Relaxed structures: Ba2AgSbO6

In Ba2AgSbO6, a fraction x of the Ba atoms was replaced by Sr. Every composition used one cell of 10 atoms with 2 of these sites, and the atoms and the lattice relaxed.

Ba2AgSbO6 (I4/m), relaxed in r2SCAN (our DFT code):
{"group": "I4/m", "cell": {"a": 5.629, "c": 9.214}, "sites": [["Ag", "2a", 0, 0, 0], ["Ba", "4d", 0, 0.5, 0.25], ["O", "4e", 0, 0, 0.2896], ["O", "8h", 0.2007, 0.701, 0.5], ["Sb", "2b", 0, 0, 0.5]]}

Ba2AgSbO6 (I4/m), relaxed in LDA (VASP):
{"group": "I4/m", "cell": {"a": 5.549, "c": 9.051}, "sites": [["Ag", "2a", 0, 0, 0], ["Ba", "4d", 0, 0.5, 0.25], ["O", "4e", 0, 0, 0.2851], ["O", "8h", 0.1947, 0.302, 0], ["Sb", "2b", 0, 0, 0.5]]}

Ba2AgSbO6 (I4/m), relaxed in LAK (VASP):
{"group": "I4/m", "cell": {"a": 5.679, "c": 9.341}, "sites": [["Ag", "2a", 0, 0, 0], ["Ba", "4d", 0, 0.5, 0.25], ["O", "4e", 0, 0, 0.2912], ["O", "8h", 0.1972, 0.7013, 0.5], ["Sb", "2b", 0, 0, 0.5]]}

Ba2AgSbO6 (I4/m), relaxed in TM (VASP):
{"group": "I4/m", "cell": {"a": 5.658, "c": 9.068}, "sites": [["Ag", "2a", 0, 0, 0], ["Ba", "4d", 0, 0.5, 0.25], ["O", "4e", 0, 0, 0.2847], ["O", "8h", 0.2031, 0.7039, 0.5], ["Sb", "2b", 0, 0, 0.5]]}

Ba2AgSbO6 (I4/m), relaxed in PBEsol+D3(BJ) (SIESTA):
{"group": "I4/m", "cell": {"a": 5.618, "c": 9.043}, "sites": [["Ag", "2a", 0, 0, 0], ["Ba", "4d", 0, 0.5, 0.25], ["O", "4e", 0, 0, 0.2808], ["O", "8h", 0.1878, 0.3092, 0], ["Sb", "2b", 0, 0, 0.5]]}

BaSrAgSbO6 (I-4), relaxed in PBEsol (our DFT code):
{"group": "I-4", "cell": {"a": 5.516, "c": 9.113}, "sites": [["Ag", "2a", 0, 0, 0], ["Ba", "2d", 0, 0.5, 0.75], ["O", "4e", 0, 0, 0.2855], ["O", "8g", 0.1833, 0.3146, 0.0116], ["Sb", "2b", 0, 0, 0.5], ["Sr", "2c", 0, 0.5, 0.25]]}

BaSrAgSbO6 (I-4), relaxed in LDA (VASP):
{"group": "I-4", "cell": {"a": 5.468, "c": 8.994}, "sites": [["Ag", "2a", 0, 0, 0], ["Ba", "2d", 0, 0.5, 0.75], ["O", "4e", 0, 0, 0.283], ["O", "8g", 0.1834, 0.3133, 0.0118], ["Sb", "2b", 0, 0, 0.5], ["Sr", "2c", 0, 0.5, 0.25]]}

BaSrAgSbO6 (I-4), relaxed in LAK (VASP):
{"group": "I-4", "cell": {"a": 5.592, "c": 9.238}, "sites": [["Ag", "2a", 0, 0, 0], ["Ba", "2d", 0, 0.5, 0.75], ["O", "4e", 0, 0, 0.2883], ["O", "8g", 0.1859, 0.6901, 0.4878], ["Sb", "2b", 0, 0, 0.5], ["Sr", "2c", 0, 0.5, 0.25]]}

BaSrAgSbO6 (I-4), relaxed in TM (VASP):
{"group": "I-4", "cell": {"a": 5.564, "c": 9.056}, "sites": [["Ag", "2a", 0, 0, 0], ["Ba", "2d", 0, 0.5, 0.75], ["O", "4e", 0, 0, 0.2836], ["O", "8g", 0.1889, 0.6897, 0.4883], ["Sb", "2b", 0, 0, 0.5], ["Sr", "2c", 0, 0.5, 0.25]]}

BaSrAgSbO6 (I-4), relaxed in HSE06 (our DFT code):
{"group": "I-4", "cell": {"a": 5.509, "c": 9.185}, "sites": [["Ag", "2a", 0, 0, 0], ["Ba", "2d", 0, 0.5, 0.75], ["O", "4e", 0, 0, 0.2896], ["O", "8g", 0.1881, 0.3093, 0.0107], ["Sb", "2b", 0, 0, 0.5], ["Sr", "2c", 0, 0.5, 0.25]]}

BaSrAgSbO6 (I-4), relaxed in PBEsol+D3(BJ) (SIESTA):
{"group": "I-4", "cell": {"a": 5.523, "c": 9.013}, "sites": [["Ag", "2a", 0, 0, 0], ["Ba", "2d", 0, 0.5, 0.75], ["O", "4e", 0, 0, 0.2794], ["O", "8g", 0.1759, 0.3209, 0.0124], ["Sb", "2b", 0, 0, 0.5], ["Sr", "2c", 0, 0.5, 0.25]]}

Sr2AgSbO6 (I4/m), unstable to distortion according to a learned potential, relaxed in PBEsol (our DFT code):
{"group": "I4/m", "cell": {"a": 5.444, "c": 8.993}, "sites": [["Ag", "2a", 0, 0, 0], ["O", "4e", 0, 0, 0.2822], ["O", "8h", 0.1747, 0.3236, 0], ["Sb", "2b", 0, 0, 0.5], ["Sr", "4d", 0, 0.5, 0.25]]}

Sr2AgSbO6 (I4/m), unstable to distortion according to a learned potential, relaxed in LDA (VASP):
{"group": "I4/m", "cell": {"a": 5.395, "c": 8.893}, "sites": [["Ag", "2a", 0, 0, 0], ["O", "4e", 0, 0, 0.2802], ["O", "8h", 0.1741, 0.323, 0], ["Sb", "2b", 0, 0, 0.5], ["Sr", "4d", 0, 0.5, 0.25]]}

Sr2AgSbO6 (I4/m), unstable to distortion according to a learned potential, relaxed in LAK (VASP):
{"group": "I4/m", "cell": {"a": 5.51, "c": 9.091}, "sites": [["Ag", "2a", 0, 0, 0], ["O", "4e", 0, 0, 0.2845], ["O", "8h", 0.1763, 0.6808, 0.5], ["Sb", "2b", 0, 0, 0.5], ["Sr", "4d", 0, 0.5, 0.25]]}

Sr2AgSbO6 (I4/m), unstable to distortion according to a learned potential, relaxed in TM (VASP):
{"group": "I4/m", "cell": {"a": 5.484, "c": 8.97}, "sites": [["Ag", "2a", 0, 0, 0], ["O", "4e", 0, 0, 0.2811], ["O", "8h", 0.1784, 0.6793, 0.5], ["Sb", "2b", 0, 0, 0.5], ["Sr", "4d", 0, 0.5, 0.25]]}

Sr2AgSbO6 (I4/m), unstable to distortion according to a learned potential, relaxed in HSE06 (our DFT code):
{"group": "I4/m", "cell": {"a": 5.438, "c": 9.036}, "sites": [["Ag", "2a", 0, 0, 0], ["O", "4e", 0, 0, 0.2857], ["O", "8h", 0.18, 0.3181, 0], ["Sb", "2b", 0, 0, 0.5], ["Sr", "4d", 0, 0.5, 0.25]]}
